Relaxed structures: GeI2

In GeI2, a fraction x of the Ge atoms was replaced by Cd. Every composition used one cell of 12 atoms with 4 of these sites, and the atoms and the lattice relaxed.

GeI2 (R-3m), relaxed in vdW-DF3-opt2 (Quantum ESPRESSO):
{"group": "R-3m", "cell": {"a": 4.224, "c": 20.718}, "sites": [["Ge", "3a", 0, 0, 0], ["I", "6c", 0, 0, 0.2478]]}

GeI2 (R-3m), relaxed in LDA (CP2K):
{"group": "R-3m", "cell": {"a": 4.162, "c": 20.336}, "sites": [["Ge", "3a", 0, 0, 0], ["I", "6c", 0, 0, 0.2477]]}

CdGe3I8 (R-3m), relaxed in rVV10 (our DFT code):
{"group": "R-3m", "cell": {"a": 8.584, "c": 20.724}, "sites": [["Cd", "3a", 0, 0, 0], ["Ge", "9e", 0, 0.5, 0], ["I", "6c", 0, 0, 0.2468], ["I", "18h", 0.0007, 0.5003, 0.7528]]}

CdGe3I8 (R-3m), relaxed in LDA (CP2K):
{"group": "R-3m", "cell": {"a": 8.325, "c": 20.382}, "sites": [["Cd", "3a", 0, 0, 0], ["Ge", "9e", 0, 0.5, 0], ["I", "6c", 0, 0, 0.2477], ["I", "18h", 0.0004, 0.5002, 0.2479]]}

CdGeI4 (P2/m), relaxed in r2SCAN+rVV10 (our DFT code):
{"group": "P2/m", "cell": {"a": 7.321, "b": 4.237, "c": 7.358, "beta": 109.49}, "sites": [["Cd", "1a", 0, 0, 0], ["Ge", "1e", 0.5, 0.5, 0], ["I", "2m", 0.2498, 0, 0.748], ["I", "2n", 0.2488, 0.5, 0.2497]]}

CdGeI4 (P2/m), relaxed in rVV10 (our DFT code):
{"group": "P2/m", "cell": {"a": 7.328, "b": 4.302, "c": 7.435, "beta": 109.87}, "sites": [["Cd", "1a", 0, 0, 0], ["Ge", "1f", 0, 0.5, 0.5], ["I", "2m", 0.2593, 0, 0.7528], ["I", "2n", 0.2562, 0.5, 0.2503]]}

CdGeI4 (P2/m), relaxed in vdW-DF3-opt2 (Quantum ESPRESSO):
{"group": "P2/m", "cell": {"a": 7.312, "b": 4.242, "c": 7.321, "beta": 109.58}, "sites": [["Cd", "1a", 0, 0, 0], ["Ge", "1f", 0, 0.5, 0.5], ["I", "2m", 0.2566, 0, 0.7512], ["I", "2n", 0.2538, 0.5, 0.2497]]}

CdGeI4 (P2/m), relaxed in LDA (CP2K):
{"group": "P2/m", "cell": {"a": 7.206, "b": 4.186, "c": 7.207, "beta": 109.5}, "sites": [["Cd", "1a", 0, 0, 0], ["Ge", "1e", 0.5, 0.5, 0], ["I", "2m", 0.2497, 0, 0.7435], ["I", "2n", 0.2497, 0.5, 0.254]]}

Cd3GeI8 (R-3m), relaxed in rVV10 (our DFT code):
{"group": "R-3m", "cell": {"a": 8.61, "c": 20.614}, "sites": [["Cd", "9d", 0, 0.5, 0.5], ["Ge", "3b", 0, 0, 0.5], ["I", "6c", 0, 0, 0.2512], ["I", "18h", 0.0009, 0.5005, 0.7474]]}

Cd3GeI8 (R-3m), relaxed in LDA (CP2K):
{"group": "R-3m", "cell": {"a": 8.374, "c": 20.345}, "sites": [["Cd", "9d", 0, 0.5, 0.5], ["Ge", "3b", 0, 0, 0.5], ["I", "6c", 0, 0, 0.2502], ["I", "18h", 0.0003, 0.5001, 0.7484]]}

CdI2 (R-3m), relaxed in r2SCAN+rVV10 (our DFT code):
{"group": "R-3m", "cell": {"a": 4.248, "c": 20.737}, "sites": [["Cd", "3a", 0, 0, 0], ["I", "6c", 0, 0, 0.2505]]}

CdI2 (R-3m), relaxed in rVV10 (our DFT code):
{"group": "R-3m", "cell": {"a": 4.312, "c": 20.552}, "sites": [["Cd", "3a", 0, 0, 0], ["I", "6c", 0, 0, 0.2482]]}

CdI2 (R-3m), relaxed in vdW-DF3-opt2 (Quantum ESPRESSO):
{"group": "R-3m", "cell": {"a": 4.256, "c": 20.562}, "sites": [["Cd", "3a", 0, 0, 0], ["I", "6c", 0, 0, 0.2492]]}

CdI2 (R-3m), relaxed in LDA (CP2K):
{"group": "R-3m", "cell": {"a": 4.2, "c": 20.304}, "sites": [["Cd", "3a", 0, 0, 0], ["I", "6c", 0, 0, 0.2494]]}
